Relaxed structures: BaSrCa2Sn2

In BaSrCa2Sn2, one Ca atom in 8 (site 2 of 2) was replaced by K or Y. All runs used one cell of 24 atoms, in which the atoms and the lattice relaxed.

K substituting for Ca (site 2 of 2) in BaSrCa2Sn2 (Pmn21), 1 in 8, relaxed in PBEsol (VASP):
24
Lattice="0.0453 -5.1523 8.525 -0.0453 -5.1523 -8.525 9.7525 5.1523 0.0508" pbc="T T T"
Ca 4.156 -2.576 -7.615
Ba 1.722 -5.137 -6.197
Sn 3.937 -2.576 -4.412
Sn 8.563 -0.098 -4.132
K 0.734 -2.576 -3.489
Ca 0.683 -7.728 -3.424
Ba 6.643 -2.576 -2.264
Sr 3.105 -5.117 -1.902
Sr 3.105 -0.035 -1.902
Ca 9.079 0.006 -0.842
Sn 1.083 -7.728 -0.184
Sn 1.089 -2.576 -0.032
Sn 5.955 -5.146 0.197
Sn 5.955 -0.006 0.197
Ca 4.181 -2.576 0.942
Sr 7.949 -2.576 1.954
Sr 7.916 2.576 1.989
Ba 1.767 -5.168 2.328
Ca 5.574 -5.135 3.43
Ca 5.574 -0.017 3.43
Sn 3.819 -2.576 4.217
Sn 8.609 0.098 4.393
Ba 6.709 -2.576 6.245
Ca 9.124 -0.006 7.683

Y substituting for Ca (site 2 of 2) in BaSrCa2Sn2 (Pmn21), 1 in 8, spin-polarized, relaxed in PBEsol (VASP):
24
Lattice="-0.0235 -5.1879 8.4978 0.0235 -5.1879 -8.4978 9.5189 5.1879 -0.0262" pbc="T T T"
Ca 4.09 -2.594 -7.607
Ba 1.781 -5.195 -6.26
Sn 3.664 -2.594 -4.337
Sn 8.552 0.066 -4.144
Ca 0.701 -7.782 -3.417
Y 0.699 -2.594 -3.385
Ba 6.501 -2.594 -2.267
Sr 3.007 -5.227 -1.955
Sr 3.007 0.039 -1.955
Ca 8.824 -0.011 -0.911
Sn 1.018 -2.594 -0.29
Sn 1.018 -7.782 -0.216
Sn 5.783 -5.192 0.202
Sn 5.783 0.004 0.202
Ca 4.079 -2.594 0.87
Sr 7.779 -2.594 1.915
Sr 7.781 2.594 1.901
Ba 1.757 -5.181 2.238
Ca 5.445 -5.189 3.411
Ca 5.445 0.001 3.411
Sn 3.715 -2.594 4.104
Sn 8.529 -0.066 4.354
Ba 6.47 -2.594 6.236
Ca 8.8 0.011 7.587
